Relaxed structures: ScHf5

In ScHf5, every Sc atom was replaced by Li, Cd or Ta. Each began in the structure of ScHf5, and the atoms and the lattice relaxed within its symmetry.

ScHf5 (P-62m), relaxed in r2SCAN (VASP):
{"group": "P-62m", "cell": {"a": 5.562, "c": 5.029}, "sites": [["Hf", "2d", "1/3", "2/3", 0.5], ["Hf", "3f", 0, 0.6604, 0], ["Sc", "1b", 0, 0, 0.5]]}

ScHf5 (P-62m), relaxed in PBE (CP2K):
{"group": "P-62m", "cell": {"a": 5.58, "c": 5.07}, "sites": [["Hf", "2d", "1/3", "2/3", 0.5], ["Hf", "3f", 0, 0.6608, 0], ["Sc", "1b", 0, 0, 0.5]]}

LiHf5 (P-62m), relaxed in PBEsol (VASP):
{"group": "P-62m", "cell": {"a": 5.389, "c": 4.933}, "sites": [["Hf", "2d", "1/3", "2/3", 0.5], ["Hf", "3f", 0, 0.6688, 0], ["Li", "1b", 0, 0, 0.5]]}

LiHf5 (P-62m), relaxed in PBE (CP2K):
{"group": "P-62m", "cell": {"a": 5.49, "c": 5.019}, "sites": [["Hf", "2d", "1/3", "2/3", 0.5], ["Hf", "3f", 0, 0.669, 0], ["Li", "1b", 0, 0, 0.5]]}

CdHf5 (P-62m), relaxed in PBEsol (VASP):
{"group": "P-62m", "cell": {"a": 5.385, "c": 5.054}, "sites": [["Cd", "1b", 0, 0, 0.5], ["Hf", "2d", "1/3", "2/3", 0.5], ["Hf", "3f", 0, 0.6719, 0]]}

CdHf5 (P-62m), relaxed in PBE (CP2K):
{"group": "P-62m", "cell": {"a": 5.487, "c": 5.13}, "sites": [["Cd", "1b", 0, 0, 0.5], ["Hf", "2d", "1/3", "2/3", 0.5], ["Hf", "3f", 0, 0.6705, 0]]}

TaHf5 (P-62m), relaxed in PBE (CP2K):
{"group": "P-62m", "cell": {"a": 5.48, "c": 5.046}, "sites": [["Hf", "2d", "1/3", "2/3", 0.5], ["Hf", "3f", 0, 0.6785, 0], ["Ta", "1b", 0, 0, 0.5]]}

TaHf5 (P-62m), held on the lattice of ScHf5, relaxed in r2SCAN (VASP):
{"group": "P-62m", "cell": {"a": 5.562, "c": 5.029}, "sites": [["Hf", "2d", "1/3", "2/3", 0.5], ["Hf", "3f", 0, 0.6806, 0], ["Ta", "1b", 0, 0, 0.5]]}

TaHf5 (P-62m), held on the lattice of ScHf5, relaxed in PBEsol (VASP):
{"group": "P-62m", "cell": {"a": 5.491, "c": 4.979}, "sites": [["Hf", "2d", "1/3", "2/3", 0.5], ["Hf", "3f", 0, 0.6801, 0], ["Ta", "1b", 0, 0, 0.5]]}

TaHf5 (P-62m), held on the lattice of ScHf5, relaxed in PBE (CP2K):
{"group": "P-62m", "cell": {"a": 5.58, "c": 5.07}, "sites": [["Hf", "2d", "1/3", "2/3", 0.5], ["Hf", "3f", 0, 0.6799, 0], ["Ta", "1b", 0, 0, 0.5]]}
